Relaxed structures: HfC

Films of HfC were cut with (001) or (110) faces. Each has the bulk's composition, and bare surfaces. The in-plane lattice was held at the bulk's, and all atoms relaxed.

The (001) surface of HfC (Fm-3m), 11.5 Å film, relaxed in PBEsol (VASP):
10
Lattice="3.2563 0 0 0 3.2563 0 0 0 22.2103" pbc="T T F"
C 0 0 6.488
Hf 1.628 1.628 6.581
Hf 0 0 8.824
C 1.628 1.628 8.787
C 0 0 11.105
Hf 1.628 1.628 11.105
Hf 0 0 13.386
C 1.628 1.628 13.423
Hf 1.628 1.628 15.63
C 0 0 15.722

The (110) surface of HfC (Fm-3m), 13.0 Å film, relaxed in PBEsol (VASP):
16
Lattice="3.2563 0 0 0 4.6051 0 0 0 24.3972" pbc="T T F"
C 1.628 0 6.564
Hf 1.628 2.303 6.646
Hf 0 0 8.105
C 0 2.303 8.067
C 1.628 0 9.762
Hf 1.628 2.303 9.806
Hf 0 0 11.376
C 0 2.303 11.372
C 1.628 0 13.026
Hf 1.628 2.303 13.021
Hf 0 0 14.591
C 0 2.303 14.635
C 1.628 0 16.331
Hf 1.628 2.303 16.292
Hf 0 0 17.752
C 0 2.303 17.833
